Relaxed structures: Sn2GeSi

One point defect at a time was put into Sn2GeSi: Ge-on-Si antisite (site 1 of 3); O interstitial. The perfect cell has 24 atoms. Its lattice was held, and the atoms relaxed.

Sn2GeSi (Cm), relaxed in PBEsol:
{"group": "Cm", "cell": {"a": 22.113, "b": 4.269, "c": 7.02, "beta": 90.0}, "sites": [["Ge", "2a", 0.0498, 0.5, 0.4268], ["Ge", "2a", 0.0507, 0.5, 0.0747], ["Ge", "2a", 0.2216, 0, 0.4525], ["Si", "2a", 0.2847, 0.5, 0.9535], ["Si", "2a", 0.3864, 0.5, 0.0458], ["Si", "2a", 0.4484, 0, 0.5454], ["Sn", "2a", 0.1069, 0, 0.5514], ["Sn", "2a", 0.1086, 0, 0.952], ["Sn", "2a", 0.2301, 0, 0.0769], ["Sn", "2a", 0.2775, 0.5, 0.5829], ["Sn", "2a", 0.3941, 0.5, 0.4188], ["Sn", "2a", 0.4414, 0, 0.9193]]}

A neutral Ge-on-Si antisite (site 1 of 3) in Sn2GeSi (Cm), 24-atom cell, relaxed in PBEsol:
24
Lattice="0 -4.2686 7.02 0 -4.2686 -7.02 11.0563 2.1343 -0.0001" pbc="T T T"
Sn 4.922 -4.273 -4.095
Sn 8.679 -2.134 -3.868
Ge 1.141 -2.135 -3.836
Ge 6.146 -2.139 -3.174
Ge 9.952 -4.267 -3.007
Ge 9.918 -0.002 -2.971
Sn 2.36 -4.292 -2.933
Sn 5.972 -6.402 -0.54
Ge 9.932 -4.269 -0.539
Sn 5.971 -2.136 -0.538
Ge 9.927 0 -0.506
Si 2.519 -4.266 -0.321
Si 2.52 -0.002 -0.324
Sn 8.653 -6.396 0.343
Si 4.765 -4.269 0.331
Sn 8.655 -2.141 0.342
Si 4.766 0.001 0.327
Sn 1.297 -6.404 0.529
Sn 1.297 -2.133 0.563
Sn 4.931 -4.264 2.929
Si 1.14 -2.133 3.189
Sn 8.689 -2.135 3.151
Ge 6.16 -2.13 3.845
Sn 2.362 -4.245 4.083

A neutral Ge-on-Si antisite (site 1 of 3) in Sn2GeSi (Cm), 24-atom cell, relaxed in r2SCAN:
24
Lattice="0.0001 -4.2787 7.0501 -0.0001 -4.2787 -7.0501 11.0848 2.1393 0.0002" pbc="T T T"
Sn 4.937 -4.283 -4.11
Ge 1.139 -2.14 -3.852
Sn 8.701 -2.14 -3.885
Ge 6.163 -2.143 -3.185
Ge 9.975 -4.278 -3.015
Ge 9.942 -0.001 -2.985
Sn 2.364 -4.301 -2.948
Sn 5.992 -6.417 -0.544
Ge 9.957 -4.279 -0.541
Sn 5.991 -2.14 -0.542
Ge 9.953 0 -0.515
Si 2.527 -4.277 -0.324
Si 2.528 -0.002 -0.326
Sn 8.682 -6.413 0.346
Si 4.778 -4.279 0.333
Sn 8.682 -2.145 0.345
Si 4.779 0 0.331
Sn 1.298 -6.419 0.532
Sn 1.298 -2.139 0.563
Sn 4.945 -4.274 2.943
Si 1.136 -2.139 3.203
Sn 8.71 -2.139 3.163
Ge 6.176 -2.135 3.865
Sn 2.366 -4.256 4.1

A neutral O interstitial in Sn2GeSi (Cm), 24-atom cell, relaxed in PBEsol:
25
Lattice="0 -4.2686 7.02 0 -4.2686 -7.02 11.0563 2.1343 -0.0001" pbc="T T T"
Sn 4.916 -4.351 -4.081
Sn 8.714 -2.223 -3.906
Si 1.13 -2.254 -3.799
Ge 6.22 -2.271 -3.12
Ge 9.964 -4.362 -3.015
Ge 9.954 -0.106 -2.968
Sn 2.321 -4.402 -2.935
Sn 5.961 -6.179 -0.647
Ge 9.894 -4.389 -0.551
Sn 6.249 -1.607 -0.59
Ge 9.994 -0.032 -0.504
Si 2.324 -4.5 -0.323
Si 2.56 -0.11 -0.29
O 4.787 -2.761 0.16
Sn 8.596 -6.485 0.308
Si 4.512 -4.337 0.421
Sn 8.805 -2.198 0.394
Si 4.78 0.299 0.352
Sn 1.197 -6.616 0.601
Sn 1.353 -2.252 0.575
Sn 4.895 -4.499 2.966
Si 1.159 -2.278 3.188
Sn 8.69 -2.24 3.186
Ge 6.117 -2.282 3.753
Sn 2.343 -4.401 4.129

A neutral O interstitial in Sn2GeSi (Cm), 24-atom cell, relaxed in r2SCAN:
25
Lattice="0.0001 -4.2787 7.0501 -0.0001 -4.2787 -7.0501 11.0848 2.1393 0.0002" pbc="T T T"
Sn 4.936 -4.335 -4.079
Sn 8.741 -2.22 -3.919
Si 1.128 -2.256 -3.812
Ge 6.235 -2.226 -3.159
Ge 9.985 -4.368 -3.019
Ge 9.98 -0.096 -2.976
Sn 2.327 -4.406 -2.937
Sn 5.975 -6.24 -0.623
Sn 6.26 -1.634 -0.612
Ge 9.918 -4.398 -0.55
Ge 10.013 -0.037 -0.507
Si 2.332 -4.51 -0.314
Si 2.562 -0.113 -0.29
O 4.833 -2.831 0.089
Sn 8.628 -6.5 0.318
Si 4.527 -4.374 0.412
Sn 8.818 -2.204 0.392
Si 4.79 0.254 0.365
Sn 1.198 -6.629 0.605
Sn 1.346 -2.259 0.584
Sn 4.904 -4.459 2.97
Si 1.154 -2.275 3.211
Sn 8.713 -2.238 3.193
Ge 6.14 -2.258 3.792
Sn 2.348 -4.406 4.147
